Crystal record: Nb4Te3SeS4 (Pm)

This crystal was derived from NbSe2 (R3m) by making a 2 + 2 superlattice of Se and S (0001) planes, then replacing 75% of the Se by Te in an ordered pattern.

rVV10: plane-wave DFT (our DFT code), gave the structure
HSE06+D3(BJ): hybrid DFT (our DFT code), at the rVV10 geometry

Computing times, on virtual CPUs of a shared AMD EPYC server
Method | k-points | One run
rVV10 (our DFT code) | 9×5×3 | 76 s on 1 CPU
r2SCAN+D3(BJ) (GPAW) | 9×5×3 | not given
SCAN+rVV10 (VASP) | 9×5×3 | not given
HSE06+D3(BJ) (our DFT code) | 9×5×3 | 1.9 min on 8 CPUs
One run is the wall time to compute the 12-atom cell from scratch, at fixed geometry with those k-points, plus any analysis of its bands, orbitals and charges, which differs between methods.

The formation energy's elemental references include the S8 molecule. HSE06+D3(BJ) tends to make a metal's bands too wide and its moments too large, so a GGA is often nearer to measurement. The density of states is a broadened average over interpolated bands, and can be 20% or more from the value at the Fermi level itself. The geometry comes from the rVV10 functional, which tends to make lattice constants too large, by up to about 3%.

The crystal is monoclinic (Pm). Its primitive cell in POSCAR format:
Nb4Te3SeS4
1.0
-3.4577 0 0
0 6.0959 0.0073
0 -2.0473 -13.0315
S Se Te Nb
4 1 3 4
Direct
0 0.8737 0.6174
0.5 0.3709 0.6161
0 0.7936 0.3797
0.5 0.292 0.3824
0.5 0.8772 0.1332
0 0.3874 0.1614
0 0.2831 0.8533
0.5 0.7828 0.8564
0.5 0.9959 0.4989
0 0.505 0.5
0 0.0124 0.0091
0.5 0.4974 0.0062

Property | rVV10 | HSE06+D3(BJ)
Formation energy (eV/atom) | −0.797 | n/a
Volume per atom (Å³) | 22.89 | n/a
Density of states within 0.4 eV of E_F (states/eV per atom) | 0.80 | 0.59

It has no band gap in rVV10, and the states at the Fermi level are mainly Nb d. It has none in HSE06+D3(BJ) either.

Its rVV10 energy of mixing from NbSeS and NbTeS in the R3m structure is −5 meV/atom.